Relaxed structures: BaSrCuO3

Films of BaSrCuO3 with (010) faces were cut to different thicknesses. Each has the bulk's composition, and bare surfaces. Indices refer to the conventional cell of the ordered crystal (Imm2). The in-plane lattice was held at the bulk's, and all atoms relaxed.

BaSrCuO3 (Imm2), relaxed in PBEsol (VASP):
{"group": "Imm2", "cell": {"a": 3.661, "b": 4.028, "c": 12.745}, "sites": [["Ba", "2b", 0, 0.5, 0.3529], ["Cu", "2b", 0, 0.5, 0], ["O", "2a", 0, 0, 0.0067], ["O", "2b", 0, 0.5, 0.1489], ["O", "2b", 0, 0.5, 0.8469], ["Sr", "2b", 0, 0.5, 0.6445]]}

The (010) surface of BaSrCuO3 (Imm2), 4.0 Å film, relaxed in PBEsol (VASP):
12
Lattice="12.745 0 0 0 3.6607 0 0 0 15.0143" pbc="T T F"
O 6.239 1.83 6.062
Ba 8.316 0 6.221
Sr 4.41 0 6.602
O 10.939 0 6.812
Cu 0.043 0 7.013
O 1.914 0 7.006
Cu 6.416 1.83 8.001
O 8.287 1.83 8.008
O 4.567 1.83 8.202
Sr 10.783 1.83 8.413
Ba 1.944 1.83 8.793
O 12.612 0 8.952

The (010) surface of BaSrCuO3 (Imm2), 6.0 Å film, relaxed in PBEsol (VASP):
18
Lattice="12.745 0 0 0 3.6607 0 0 0 17.0287" pbc="T T F"
O 1.922 0 6.537
Ba 8.344 0 6.528
O 6.275 1.83 6.53
Cu 0.034 0 6.6
O 10.901 0 6.641
Sr 4.407 0 6.663
O 12.684 0 8.514
Ba 1.803 1.83 8.514
O 4.394 1.83 8.514
Cu 6.351 1.83 8.514
O 8.369 1.83 8.514
Sr 10.966 1.83 8.514
Cu 0.034 0 10.429
Sr 4.407 0 10.366
O 10.901 0 10.387
O 1.922 0 10.492
Ba 8.344 0 10.501
O 6.275 1.83 10.499

The (010) surface of BaSrCuO3 (Imm2), 8.1 Å film, relaxed in PBEsol (VASP):
24
Lattice="12.745 0 0 0 3.6607 0 0 0 19.043" pbc="T T F"
Ba 8.342 0 6.345
O 6.241 1.83 6.32
Sr 4.386 0 6.592
O 1.923 0 6.737
Cu 0.049 0 6.783
O 10.92 0 6.811
O 8.295 1.83 8.197
O 4.454 1.83 8.343
Cu 6.349 1.83 8.26
Sr 10.938 1.83 8.482
Ba 1.867 1.83 8.614
O 12.706 0 8.896
O 6.333 1.83 10.147
Ba 8.239 0 10.429
Sr 4.565 0 10.561
O 10.827 0 10.7
O 1.923 0 10.846
Cu 12.722 0 10.783
O 4.547 1.83 12.232
Cu 6.421 1.83 12.26
O 8.295 1.83 12.306
Sr 10.759 1.83 12.451
O 12.614 0 12.723
Ba 1.97 1.83 12.698
